Relaxed structures: CsMnI3

Biaxial strain was applied to CsMnI3 in the (0001) plane. Positive strain is tensile. The atoms and the rest of the lattice relaxed, so that the only stress is the imposed one.

CsMnI3 (P63/mmc), spin-polarized, relaxed in r2SCAN (VASP):
{"group": "P6_3/mmc", "cell": {"a": 8.283, "c": 6.946}, "sites": [["Cs", "2d", "1/3", "2/3", 0.75], ["I", "6h", 0.1626, 0.3253, 0.25], ["Mn", "2a", 0, 0, 0]]}

CsMnI3 (P63/mmc), -1.2% biaxial strain in the (0001) plane, spin-polarized, relaxed in r2SCAN (VASP):
{"group": "P6_3/mmc", "cell": {"a": 8.184, "c": 6.968}, "sites": [["Cs", "2d", "1/3", "2/3", 0.75], ["I", "6h", 0.1639, 0.3277, 0.25], ["Mn", "2a", 0, 0, 0]]}

CsMnI3 (P63/mmc), -1.2% biaxial strain in the (0001) plane, spin-polarized, relaxed in PBE (GPAW):
{"group": "P6_3/mmc", "cell": {"a": 8.27, "c": 6.991}, "sites": [["Cs", "2d", "1/3", "2/3", 0.75], ["I", "6h", 0.1619, 0.3238, 0.25], ["Mn", "2a", 0, 0, 0]]}

CsMnI3 (P63/mmc), -2.4% biaxial strain in the (0001) plane, spin-polarized, relaxed in r2SCAN (VASP):
{"group": "P6_3/mmc", "cell": {"a": 8.085, "c": 6.997}, "sites": [["Cs", "2d", "1/3", "2/3", 0.75], ["I", "6h", 0.165, 0.3299, 0.25], ["Mn", "2a", 0, 0, 0]]}

CsMnI3 (P63/mmc), -2.4% biaxial strain in the (0001) plane, spin-polarized, relaxed in PBE (GPAW):
{"group": "P6_3/mmc", "cell": {"a": 8.169, "c": 7.019}, "sites": [["Cs", "2d", "1/3", "2/3", 0.75], ["I", "6h", 0.1632, 0.3263, 0.25], ["Mn", "2a", 0, 0, 0]]}

CsMnI3 (P63/mmc), -3.6% biaxial strain in the (0001) plane, spin-polarized, relaxed in r2SCAN (VASP):
{"group": "P6_3/mmc", "cell": {"a": 7.986, "c": 7.025}, "sites": [["Cs", "2d", "1/3", "2/3", 0.75], ["I", "6h", 0.166, 0.332, 0.25], ["Mn", "2a", 0, 0, 0]]}

CsMnI3 (P63/mmc), -3.6% biaxial strain in the (0001) plane, spin-polarized, relaxed in PBE (GPAW):
{"group": "P6_3/mmc", "cell": {"a": 8.069, "c": 7.049}, "sites": [["Cs", "2d", "1/3", "2/3", 0.75], ["I", "6h", 0.1643, 0.3286, 0.25], ["Mn", "2a", 0, 0, 0]]}

CsMnI3 (P63/mmc), -3.6% biaxial strain in the (0001) plane, other dimensions held, spin-polarized, relaxed in r2SCAN (VASP):
{"group": "P6_3/mmc", "cell": {"a": 7.986, "c": 6.947}, "sites": [["Cs", "2d", "1/3", "2/3", 0.75], ["I", "6h", 0.1665, 0.333, 0.25], ["Mn", "2a", 0, 0, 0]]}

CsMnI3 (P63/mmc), -3.6% biaxial strain in the (0001) plane, other dimensions held, spin-polarized, relaxed in PBE (GPAW):
{"group": "P6_3/mmc", "cell": {"a": 8.069, "c": 6.966}, "sites": [["Cs", "2d", "1/3", "2/3", 0.75], ["I", "6h", 0.1649, 0.3297, 0.25], ["Mn", "2a", 0, 0, 0]]}
